Relaxed structures: Pd6SnSb2

Films of Pd6SnSb2 with (10-10) faces were cut to different thicknesses. Each has the bulk's composition, and bare surfaces. Indices refer to the conventional cell of the ordered crystal (P-62m). The in-plane lattice was held at the bulk's, and all atoms relaxed.

Pd6SnSb2 (P-62m), relaxed in r2SCAN+SOC:
{"group": "P-62m", "cell": {"a": 7.463, "c": 3.207}, "sites": [["Pd", "3f", 0, 0.371, 0], ["Pd", "3g", 0, 0.7051, 0.5], ["Sb", "2d", "1/3", "2/3", 0.5], ["Sn", "1a", 0, 0, 0]]}

The (10-10) surface of Pd6SnSb2 (P-62m), 6.4 Å film, relaxed in r2SCAN:
9
Lattice="7.4746 0 0 0 3.1934 0 0 0 17.7632" pbc="T T F"
Pd 2.29 0 6.665
Sb 0.042 1.597 6.693
Pd 4.821 1.597 7.031
Sn 3.785 0 8.882
Pd 6.576 0 8.882
Pd 1.494 1.597 8.882
Pd 4.821 1.597 10.732
Pd 2.29 0 11.098
Sb 0.042 1.597 11.07

The (10-10) surface of Pd6SnSb2 (P-62m), 6.4 Å film, relaxed in PBEsol:
9
Lattice="7.4445 0 0 0 3.1389 0 0 0 17.7632" pbc="T T F"
Pd 2.293 0 6.672
Sb 0.037 1.569 6.699
Pd 4.806 1.569 7.016
Sn 3.772 0 8.882
Pd 6.535 0 8.882
Pd 1.478 1.569 8.882
Pd 4.806 1.569 10.747
Pd 2.293 0 11.091
Sb 0.037 1.569 11.064

The (10-10) surface of Pd6SnSb2 (P-62m), 6.4 Å film, relaxed in r2SCAN+SOC:
9
Lattice="7.4638 0 0 0 3.2059 0 0 0 17.7632" pbc="T T F"
Pd 2.285 0 6.668
Sb 0.042 1.603 6.695
Pd 4.813 1.603 7.035
Sn 3.78 0 8.882
Pd 6.568 0 8.882
Pd 1.496 1.603 8.882
Pd 4.813 1.603 10.728
Pd 2.285 0 11.095
Sb 0.042 1.603 11.068

The (10-10) surface of Pd6SnSb2 (P-62m), 12.9 Å film, relaxed in r2SCAN:
18
Lattice="7.4746 0 0 0 3.1934 0 0 0 24.2105" pbc="T T F"
Pd 2.249 0 6.682
Sb 0.018 1.597 6.689
Pd 4.791 1.597 6.996
Pd 6.558 0 8.826
Sn 3.777 0 8.861
Pd 1.525 1.597 8.935
Pd 4.862 1.597 10.77
Sb 0.007 1.597 11.04
Pd 2.374 0 11.281
Pd 6.111 0 12.929
Sb 3.744 1.597 13.171
Pd 1.125 1.597 13.44
Sn 0.04 0 15.35
Pd 5.262 1.597 15.276
Pd 2.821 0 15.384
Pd 1.054 1.597 17.215
Pd 5.986 0 17.528
Sb 3.755 1.597 17.521

The (10-10) surface of Pd6SnSb2 (P-62m), 12.9 Å film, relaxed in PBEsol:
18
Lattice="7.4445 0 0 0 3.1389 0 0 0 24.2105" pbc="T T F"
Pd 2.259 0 6.697
Sb 0.02 1.569 6.71
Pd 4.787 1.569 7
Sn 3.759 0 8.874
Pd 6.517 0 8.852
Pd 1.504 1.569 8.943
Pd 4.843 1.569 10.787
Sb 0.004 1.569 11.044
Pd 2.363 0 11.274
Pd 6.085 0 12.936
Sb 3.726 1.569 13.167
Pd 1.121 1.569 13.423
Sn 0.037 0 15.336
Pd 5.226 1.569 15.267
Pd 2.794 0 15.359
Pd 1.065 1.569 17.211
Pd 5.981 0 17.513
Sb 3.743 1.569 17.501

The (10-10) surface of Pd6SnSb2 (P-62m), 12.9 Å film, relaxed in r2SCAN+SOC:
18
Lattice="7.4638 0 0 0 3.2059 0 0 0 24.2105" pbc="T T F"
Pd 2.244 0 6.689
Sb 0.02 1.603 6.692
Pd 4.785 1.603 7.008
Pd 6.551 0 8.83
Sn 3.772 0 8.865
Pd 1.527 1.603 8.938
Pd 4.851 1.603 10.772
Sb 0.005 1.603 11.039
Pd 2.368 0 11.284
Pd 6.1 0 12.926
Sb 3.737 1.603 13.172
Pd 1.119 1.603 13.439
Sn 0.041 0 15.345
Pd 5.259 1.603 15.272
Pd 2.82 0 15.38
Pd 1.053 1.603 17.203
Pd 5.975 0 17.522
Sb 3.752 1.603 17.519

The (10-10) surface of Pd6SnSb2 (P-62m), 19.3 Å film, relaxed in r2SCAN:
27
Lattice="7.4746 0 0 0 3.1934 0 0 0 30.6578" pbc="T T F"
Pd 2.251 0 6.675
Sb 0.013 1.597 6.683
Pd 4.79 1.597 6.986
Sn 3.778 0 8.85
Pd 6.552 0 8.824
Pd 1.523 1.597 8.925
Pd 4.855 1.597 10.768
Sb 0.001 1.597 11.026
Pd 2.359 0 11.275
Pd 6.102 0 12.938
Sb 3.748 1.597 13.166
Pd 1.111 1.597 13.429
Sn 0.003 0 15.329
Pd 2.785 0 15.329
Pd 5.263 1.597 15.329
Pd 1.111 1.597 17.229
Sb 3.748 1.597 17.492
Pd 6.102 0 17.72
Pd 2.359 0 19.383
Sb 0.001 1.597 19.632
Pd 4.855 1.597 19.89
Pd 1.523 1.597 21.732
Sn 3.778 0 21.808
Pd 6.552 0 21.834
Pd 4.79 1.597 23.672
Pd 2.251 0 23.983
Sb 0.013 1.597 23.975

The (10-10) surface of Pd6SnSb2 (P-62m), 19.3 Å film, relaxed in PBEsol:
27
Lattice="7.4445 0 0 0 3.1389 0 0 0 30.6578" pbc="T T F"
Pd 2.262 0 6.702
Sb 0.017 1.569 6.716
Pd 4.786 1.569 7.005
Sn 3.759 0 8.879
Pd 6.512 0 8.861
Pd 1.503 1.569 8.946
Pd 4.839 1.569 10.797
Sb -0.001 1.569 11.043
Pd 2.352 0 11.282
Pd 6.078 0 12.954
Sb 3.73 1.569 13.174
Pd 1.111 1.569 13.425
Sn 0 0 15.329
Pd 2.762 0 15.329
Pd 5.228 1.569 15.329
Pd 1.111 1.569 17.232
Sb 3.73 1.569 17.483
Pd 6.078 0 17.704
Pd 2.352 0 19.376
Sb -0.001 1.569 19.614
Pd 4.839 1.569 19.86
Pd 1.503 1.569 21.711
Sn 3.759 0 21.779
Pd 6.512 0 21.797
Pd 4.786 1.569 23.653
Sb 0.017 1.569 23.941
Pd 2.262 0 23.956

The (10-10) surface of Pd6SnSb2 (P-62m), 19.3 Å film, relaxed in r2SCAN+SOC:
27
Lattice="7.4638 0 0 0 3.2059 0 0 0 30.6578" pbc="T T F"
Pd 2.245 0 6.685
Sb 0.016 1.603 6.689
Pd 4.784 1.603 7.002
Pd 6.546 0 8.832
Sn 3.773 0 8.859
Pd 1.526 1.603 8.933
Pd 4.846 1.603 10.773
Sb 0 1.603 11.03
Pd 2.355 0 11.283
Pd 6.092 0 12.939
Sb 3.742 1.603 13.169
Pd 1.107 1.603 13.433
Sn 0.002 0 15.329
Pd 2.781 0 15.329
Pd 5.258 1.603 15.329
Pd 1.107 1.603 17.225
Sb 3.742 1.603 17.489
Pd 6.092 0 17.719
Pd 2.355 0 19.375
Sb 0 1.603 19.628
Pd 4.846 1.603 19.885
Pd 1.526 1.603 21.724
Sn 3.773 0 21.799
Pd 6.546 0 21.826
Pd 4.784 1.603 23.656
Pd 2.245 0 23.973
Sb 0.016 1.603 23.969
